Relaxed structures: Mn5Co6Si

One point defect at a time was put into Mn5Co6Si: Si-on-Mn antisite (site 1 of 3); O interstitial. The perfect cell has 24 atoms. Its lattice was held, and the atoms relaxed.

A neutral Si-on-Mn antisite (site 1 of 3) in Mn5Co6Si (Immm), 24-atom cell, spin-polarized, relaxed in r2SCAN:
{"group": "C2/m", "cell": {"a": 6.922, "b": 11.984, "c": 6.922, "beta": 109.63}, "sites": [["Co", "4i", 0.1187, 0, 0.3711], ["Co", "4i", 0.1284, 0.5, 0.8817], ["Co", "8j", 0.1255, 0.1617, 0.8744], ["Co", "8j", 0.1261, 0.3342, 0.3739], ["Mn", "2d", 0, 0.5, 0.5], ["Mn", "4g", 0, 0.3333, 0], ["Mn", "4h", 0, 0.1663, 0.5], ["Mn", "8j", 0.249, 0.1662, 0.2479], ["Si", "2a", 0, 0, 0], ["Si", "4i", 0.2448, 0.5, 0.2555]]}

A neutral Si-on-Mn antisite (site 1 of 3) in Mn5Co6Si (Immm), 24-atom cell, spin-polarized, relaxed in PBEsol:
{"group": "C2/m", "cell": {"a": 6.86, "b": 11.881, "c": 6.86, "beta": 109.6}, "sites": [["Co", "4i", 0.119, 0, 0.3706], ["Co", "4i", 0.1287, 0.5, 0.8816], ["Co", "8j", 0.1255, 0.3335, 0.3745], ["Co", "8j", 0.1256, 0.1626, 0.8743], ["Mn", "2d", 0, 0.5, 0.5], ["Mn", "4g", 0, 0.3329, 0], ["Mn", "4h", 0, 0.1662, 0.5], ["Mn", "8j", 0.2493, 0.1662, 0.2479], ["Si", "2a", 0, 0, 0], ["Si", "4i", 0.2438, 0.5, 0.2563]]}

A neutral O interstitial in Mn5Co6Si (Immm), 24-atom cell, spin-polarized, relaxed in r2SCAN:
25
Lattice="1.9945 -2.8288 -5.9922 -1.9945 2.8288 -5.9922 3.989 5.6575 0" pbc="T T T"
Co 0.06 1.503 -10.022
Mn 2.064 2.892 -10.004
Co 4.017 4.31 -10.048
Mn 0.016 0.055 -8.053
Co 2.02 1.463 -8.025
Mn 0.032 2.89 -8.012
Mn 4.012 2.898 -8.027
Co 2.035 4.323 -7.97
Co -0.261 1.486 -6.17
Si 2.15 -0.104 -6.138
Co 3.972 4.335 -6.052
Mn 1.952 -2.707 -6.024
Co 4.043 1.473 -5.991
Mn 2.031 2.879 -6.011
Co 0.049 4.311 -6.016
Si 1.965 5.693 -6.025
O 1.275 1.154 -5.294
Mn 0.037 0.081 -4.046
Mn 0.029 2.909 -4.018
Mn 4.059 2.934 -4.012
Co 2.046 4.325 -4.028
Co 2.195 1.542 -3.785
Co 0.031 1.49 -2.039
Mn 2.043 2.942 -1.967
Co 4.002 4.326 -2.03

A neutral O interstitial in Mn5Co6Si (Immm), 24-atom cell, spin-polarized, relaxed in PBEsol:
25
Lattice="1.9772 -2.8029 -5.9406 -1.9772 2.8029 -5.9406 3.9545 5.6057 0" pbc="T T T"
Co 3.979 4.275 -9.951
Co 0.062 1.482 -9.929
Mn 2.047 2.868 -9.92
Mn 0.02 0.057 -7.978
Co 2.01 1.454 -7.968
Mn 3.978 2.872 -7.958
Mn 0.034 2.862 -7.938
Co 2.023 4.276 -7.901
Si 2.131 -0.118 -6.101
Co -0.273 1.487 -6.105
Mn 1.93 -2.678 -5.973
Mn 2.004 2.838 -5.958
Co 0.053 4.26 -5.958
Co 3.929 4.284 -5.997
Si 1.943 5.642 -5.972
Co 4.005 1.473 -5.939
O 1.271 1.143 -5.247
Mn 0.044 0.087 -4.019
Mn 0.031 2.88 -3.987
Mn 4.025 2.912 -3.976
Co 2.032 4.285 -3.992
Co 2.179 1.539 -3.743
Co 0.026 1.467 -2.035
Co 3.965 4.296 -2.024
Mn 2.027 2.918 -1.947
